Relaxed structures: C14H10N4O4

Hydrostatic pressure was applied to C14H10N4O4. The atoms and the lattice relaxed at each pressure.

C14H10N4O4 (P-1), relaxed in HSE06+D3 (VASP):
{"group": "P-1", "cell": {"a": 3.743, "b": 7.558, "c": 12.282, "alpha": 77.68, "beta": 85.87, "gamma": 83.35}, "sites": [["C", "2i", 0.047, 0.9019, 0.5324], ["C", "2i", 0.2504, 0.9756, 0.1349], ["C", "2i", 0.3409, 0.6538, 0.1254], ["C", "2i", 0.3692, 0.4321, 0.6697], ["C", "2i", 0.3753, 0.7916, 0.1823], ["C", "2i", 0.456, 0.4773, 0.1764], ["C", "2i", 0.4752, 0.2508, 0.7137], ["H", "2i", 0.2222, 0.6847, 0.045], ["H", "2i", 0.2497, 0.4729, 0.5894], ["H", "2i", 0.2824, 0.7626, 0.6642], ["H", "2i", 0.4309, 0.3646, 0.1369], ["H", "2i", 0.4371, 0.1474, 0.6683], ["N", "2i", 0.1433, 0.1238, 0.0969], ["N", "2i", 0.4037, 0.5642, 0.7234], ["O", "2i", 0.0276, 0.2289, 0.5009], ["O", "2i", 0.2104, 0.8969, 0.6236]]}

C14H10N4O4 (P-1), relaxed in r2SCAN+D3(BJ)-ATM (our DFT code):
{"group": "P-1", "cell": {"a": 3.648, "b": 7.571, "c": 12.228, "alpha": 77.55, "beta": 85.02, "gamma": 83.83}, "sites": [["C", "2i", 0.0481, 0.9018, 0.5321], ["C", "2i", 0.2547, 0.9725, 0.1339], ["C", "2i", 0.3483, 0.6513, 0.1251], ["C", "2i", 0.3683, 0.4321, 0.6679], ["C", "2i", 0.3805, 0.79, 0.182], ["C", "2i", 0.4617, 0.4755, 0.1771], ["C", "2i", 0.473, 0.2514, 0.7129], ["H", "2i", 0.2324, 0.6816, 0.044], ["H", "2i", 0.2515, 0.4724, 0.5869], ["H", "2i", 0.2847, 0.7614, 0.6634], ["H", "2i", 0.4369, 0.1476, 0.6675], ["H", "2i", 0.4382, 0.3621, 0.138], ["N", "2i", 0.1446, 0.1197, 0.0956], ["N", "2i", 0.4011, 0.5651, 0.7215], ["O", "2i", 0.0263, 0.2291, 0.5013], ["O", "2i", 0.2137, 0.8975, 0.6236]]}

C14H10N4O4 (P-1), at 0.5 GPa, relaxed in HSE06+D3 (VASP):
{"group": "P-1", "cell": {"a": 3.665, "b": 7.466, "c": 12.192, "alpha": 78.35, "beta": 84.71, "gamma": 82.66}, "sites": [["C", "2i", 0.0428, 0.9014, 0.5333], ["C", "2i", 0.2453, 0.9783, 0.1339], ["C", "2i", 0.3472, 0.6523, 0.124], ["C", "2i", 0.3683, 0.43, 0.6701], ["C", "2i", 0.3754, 0.7931, 0.1814], ["C", "2i", 0.4662, 0.4748, 0.175], ["C", "2i", 0.4777, 0.2473, 0.7143], ["H", "2i", 0.2293, 0.6819, 0.0433], ["H", "2i", 0.2507, 0.4696, 0.5894], ["H", "2i", 0.2715, 0.7622, 0.6667], ["H", "2i", 0.4433, 0.1414, 0.6687], ["H", "2i", 0.4458, 0.3596, 0.1353], ["N", "2i", 0.1331, 0.1273, 0.096], ["N", "2i", 0.3962, 0.5649, 0.7244], ["O", "2i", 0.0313, 0.2315, 0.4999], ["O", "2i", 0.1985, 0.8983, 0.6258]]}

C14H10N4O4 (P-1), at 0.5 GPa, relaxed in rVV10 (our DFT code):
{"group": "P-1", "cell": {"a": 3.594, "b": 7.518, "c": 11.98, "alpha": 77.92, "beta": 84.22, "gamma": 85.19}, "sites": [["C", "2i", 0.0472, 0.9018, 0.5334], ["C", "2i", 0.2424, 0.9723, 0.1343], ["C", "2i", 0.3392, 0.6499, 0.1204], ["C", "2i", 0.3698, 0.7888, 0.1809], ["C", "2i", 0.3802, 0.436, 0.6678], ["C", "2i", 0.4526, 0.4726, 0.1712], ["C", "2i", 0.4843, 0.254, 0.7118], ["H", "2i", 0.2228, 0.6811, 0.0376], ["H", "2i", 0.2633, 0.4773, 0.5852], ["H", "2i", 0.2904, 0.7644, 0.668], ["H", "2i", 0.4287, 0.3589, 0.1296], ["H", "2i", 0.4468, 0.1497, 0.6642], ["N", "2i", 0.1285, 0.1202, 0.0973], ["N", "2i", 0.4115, 0.5694, 0.725], ["O", "2i", 0.0295, 0.2335, 0.4997], ["O", "2i", 0.2155, 0.9018, 0.6267]]}

C14H10N4O4 (P-1), at 0.5 GPa, relaxed in r2SCAN+D3(BJ) (our DFT code):
{"group": "P-1", "cell": {"a": 3.563, "b": 7.456, "c": 12.12, "alpha": 78.39, "beta": 83.49, "gamma": 82.97}, "sites": [["C", "2i", 0.042, 0.9013, 0.5335], ["C", "2i", 0.2469, 0.9757, 0.1329], ["C", "2i", 0.3576, 0.6493, 0.123], ["C", "2i", 0.369, 0.4298, 0.6685], ["C", "2i", 0.3799, 0.7916, 0.1807], ["C", "2i", 0.4759, 0.4722, 0.175], ["C", "2i", 0.4786, 0.2474, 0.7136], ["H", "2i", 0.2439, 0.6778, 0.0417], ["H", "2i", 0.2558, 0.4685, 0.587], ["H", "2i", 0.2692, 0.7615, 0.6667], ["H", "2i", 0.4492, 0.1406, 0.6679], ["H", "2i", 0.4603, 0.3558, 0.1355], ["N", "2i", 0.1298, 0.1239, 0.0949], ["N", "2i", 0.3918, 0.566, 0.7231], ["O", "2i", 0.0318, 0.2325, 0.4996], ["O", "2i", 0.1964, 0.8995, 0.6266]]}

C14H10N4O4 (P-1), at 0.5 GPa, relaxed in r2SCAN+D3(BJ)-ATM (our DFT code):
{"group": "P-1", "cell": {"a": 3.578, "b": 7.476, "c": 12.142, "alpha": 78.33, "beta": 83.74, "gamma": 82.81}, "sites": [["C", "2i", 0.0429, 0.9014, 0.5333], ["C", "2i", 0.2488, 0.9756, 0.133], ["C", "2i", 0.3565, 0.65, 0.1235], ["C", "2i", 0.3675, 0.4298, 0.6685], ["C", "2i", 0.3807, 0.7918, 0.1809], ["C", "2i", 0.4741, 0.473, 0.1755], ["C", "2i", 0.4764, 0.2476, 0.7136], ["H", "2i", 0.2421, 0.6788, 0.0423], ["H", "2i", 0.2534, 0.4688, 0.5871], ["H", "2i", 0.2712, 0.7607, 0.6664], ["H", "2i", 0.4457, 0.1411, 0.6681], ["H", "2i", 0.4569, 0.357, 0.1362], ["N", "2i", 0.1326, 0.1238, 0.0949], ["N", "2i", 0.3924, 0.5656, 0.7228], ["O", "2i", 0.0303, 0.2318, 0.5001], ["O", "2i", 0.1984, 0.8988, 0.6262]]}

C14H10N4O4 (P-1), at 1 GPa, relaxed in HSE06+D3 (VASP):
{"group": "P-1", "cell": {"a": 3.606, "b": 7.402, "c": 12.092, "alpha": 78.34, "beta": 84.0, "gamma": 83.46}, "sites": [["C", "2i", 0.0415, 0.9013, 0.534], ["C", "2i", 0.2403, 0.9768, 0.1336], ["C", "2i", 0.3472, 0.6494, 0.1227], ["C", "2i", 0.3725, 0.7914, 0.1808], ["C", "2i", 0.3729, 0.4316, 0.6697], ["C", "2i", 0.4667, 0.4714, 0.1738], ["C", "2i", 0.4828, 0.2483, 0.714], ["H", "2i", 0.2302, 0.6784, 0.0416], ["H", "2i", 0.2565, 0.4707, 0.5885], ["H", "2i", 0.2715, 0.7632, 0.6681], ["H", "2i", 0.4486, 0.3551, 0.1337], ["H", "2i", 0.4502, 0.1412, 0.6681], ["N", "2i", 0.1247, 0.1259, 0.0958], ["N", "2i", 0.398, 0.5675, 0.7248], ["O", "2i", 0.0339, 0.2338, 0.4988], ["O", "2i", 0.1964, 0.9002, 0.6268]]}

C14H10N4O4 (P-1), at 1 GPa, relaxed in r2SCAN+D3(BJ) (our DFT code):
{"group": "P-1", "cell": {"a": 3.516, "b": 7.401, "c": 12.01, "alpha": 78.51, "beta": 82.85, "gamma": 83.43}, "sites": [["C", "2i", 0.041, 0.9012, 0.5341], ["C", "2i", 0.2436, 0.9747, 0.1323], ["C", "2i", 0.3573, 0.6468, 0.1216], ["C", "2i", 0.3721, 0.4312, 0.6683], ["C", "2i", 0.3783, 0.7902, 0.18], ["C", "2i", 0.4757, 0.4691, 0.1737], ["C", "2i", 0.4815, 0.2482, 0.7136], ["H", "2i", 0.2435, 0.6749, 0.0398], ["H", "2i", 0.2595, 0.4696, 0.5862], ["H", "2i", 0.2693, 0.7621, 0.6683], ["H", "2i", 0.4522, 0.1402, 0.6676], ["H", "2i", 0.4605, 0.3516, 0.134], ["N", "2i", 0.1234, 0.1231, 0.0946], ["N", "2i", 0.3936, 0.5684, 0.7236], ["O", "2i", 0.0329, 0.2345, 0.4988], ["O", "2i", 0.1939, 0.9012, 0.6278]]}

C14H10N4O4 (P-1), at 1 GPa, relaxed in r2SCAN+D3(BJ)-ATM (our DFT code):
{"group": "P-1", "cell": {"a": 3.528, "b": 7.422, "c": 12.031, "alpha": 78.47, "beta": 83.13, "gamma": 83.24}, "sites": [["C", "2i", 0.0419, 0.9013, 0.5339], ["C", "2i", 0.2446, 0.9749, 0.1326], ["C", "2i", 0.3559, 0.6478, 0.122], ["C", "2i", 0.3716, 0.4312, 0.6681], ["C", "2i", 0.3783, 0.7906, 0.1803], ["C", "2i", 0.4737, 0.4702, 0.1741], ["C", "2i", 0.4806, 0.2483, 0.7134], ["H", "2i", 0.2417, 0.6764, 0.0402], ["H", "2i", 0.2584, 0.47, 0.5861], ["H", "2i", 0.2715, 0.7613, 0.6679], ["H", "2i", 0.4505, 0.1409, 0.6674], ["H", "2i", 0.4575, 0.3533, 0.1343], ["N", "2i", 0.1257, 0.1233, 0.0948], ["N", "2i", 0.3946, 0.5678, 0.7233], ["O", "2i", 0.032, 0.2337, 0.4993], ["O", "2i", 0.1961, 0.9005, 0.6274]]}

C14H10N4O4 (P-1), at 2 GPa, relaxed in HSE06+D3 (VASP):
{"group": "P-1", "cell": {"a": 3.518, "b": 7.332, "c": 11.921, "alpha": 78.72, "beta": 83.24, "gamma": 83.81}, "sites": [["C", "2i", 0.0414, 0.9012, 0.5345], ["C", "2i", 0.236, 0.9759, 0.1327], ["C", "2i", 0.3446, 0.6462, 0.1206], ["C", "2i", 0.3698, 0.7897, 0.1798], ["C", "2i", 0.3785, 0.4334, 0.669], ["C", "2i", 0.4634, 0.4674, 0.1721], ["C", "2i", 0.4865, 0.2491, 0.7138], ["H", "2i", 0.2264, 0.6747, 0.0388], ["H", "2i", 0.2636, 0.4722, 0.5866], ["H", "2i", 0.2751, 0.7638, 0.67], ["H", "2i", 0.4448, 0.3497, 0.1315], ["H", "2i", 0.4524, 0.1405, 0.6675], ["N", "2i", 0.117, 0.1254, 0.0953], ["N", "2i", 0.4031, 0.5707, 0.7251], ["O", "2i", 0.0334, 0.2362, 0.4985], ["O", "2i", 0.1956, 0.9023, 0.6284]]}

C14H10N4O4 (P-1), at 2 GPa, relaxed in rVV10 (our DFT code):
{"group": "P-1", "cell": {"a": 3.466, "b": 7.37, "c": 11.807, "alpha": 78.88, "beta": 82.4, "gamma": 84.49}, "sites": [["C", "2i", 0.0408, 0.9013, 0.5351], ["C", "2i", 0.2349, 0.9742, 0.133], ["C", "2i", 0.3455, 0.6455, 0.1183], ["C", "2i", 0.3691, 0.7889, 0.1796], ["C", "2i", 0.3816, 0.4356, 0.6674], ["C", "2i", 0.4625, 0.4665, 0.1693], ["C", "2i", 0.4888, 0.2513, 0.712], ["H", "2i", 0.2287, 0.675, 0.0352], ["H", "2i", 0.2671, 0.4755, 0.584], ["H", "2i", 0.2782, 0.7632, 0.6724], ["H", "2i", 0.4441, 0.3489, 0.1276], ["H", "2i", 0.4544, 0.1431, 0.6643], ["N", "2i", 0.1118, 0.1231, 0.0957], ["N", "2i", 0.4054, 0.5728, 0.7257], ["O", "2i", 0.0346, 0.2382, 0.4978], ["O", "2i", 0.1969, 0.9045, 0.6307]]}

C14H10N4O4 (P-1), at 2 GPa, relaxed in r2SCAN+D3(BJ) (our DFT code):
{"group": "P-1", "cell": {"a": 3.44, "b": 7.317, "c": 11.862, "alpha": 78.82, "beta": 81.96, "gamma": 83.81}, "sites": [["C", "2i", 0.0385, 0.9011, 0.5351], ["C", "2i", 0.2379, 0.9742, 0.1316], ["C", "2i", 0.356, 0.6434, 0.1198], ["C", "2i", 0.3747, 0.7888, 0.1792], ["C", "2i", 0.3781, 0.4327, 0.6676], ["C", "2i", 0.4744, 0.4649, 0.1722], ["C", "2i", 0.4874, 0.2486, 0.7132], ["H", "2i", 0.242, 0.6709, 0.0374], ["H", "2i", 0.2664, 0.4706, 0.5847], ["H", "2i", 0.2683, 0.7624, 0.6707], ["H", "2i", 0.4588, 0.1388, 0.6669], ["H", "2i", 0.4605, 0.3456, 0.1322], ["N", "2i", 0.1139, 0.123, 0.0939], ["N", "2i", 0.397, 0.5716, 0.7239], ["O", "2i", 0.0362, 0.2373, 0.4976], ["O", "2i", 0.1877, 0.9035, 0.6299]]}

C14H10N4O4 (P-1), at 2 GPa, relaxed in r2SCAN+D3(BJ)-ATM (our DFT code):
{"group": "P-1", "cell": {"a": 3.451, "b": 7.331, "c": 11.878, "alpha": 78.75, "beta": 82.17, "gamma": 83.77}, "sites": [["C", "2i", 0.0391, 0.9011, 0.535], ["C", "2i", 0.2387, 0.9741, 0.1319], ["C", "2i", 0.3551, 0.6441, 0.1201], ["C", "2i", 0.3747, 0.7889, 0.1794], ["C", "2i", 0.3775, 0.4329, 0.6676], ["C", "2i", 0.4733, 0.4656, 0.1724], ["C", "2i", 0.4866, 0.2489, 0.7131], ["H", "2i", 0.2409, 0.672, 0.0377], ["H", "2i", 0.2653, 0.4711, 0.5848], ["H", "2i", 0.2699, 0.7619, 0.6705], ["H", "2i", 0.4575, 0.1396, 0.6667], ["H", "2i", 0.4587, 0.3468, 0.1323], ["N", "2i", 0.1155, 0.1228, 0.0942], ["N", "2i", 0.3973, 0.5713, 0.7239], ["O", "2i", 0.0356, 0.2367, 0.4979], ["O", "2i", 0.1895, 0.9031, 0.6296]]}
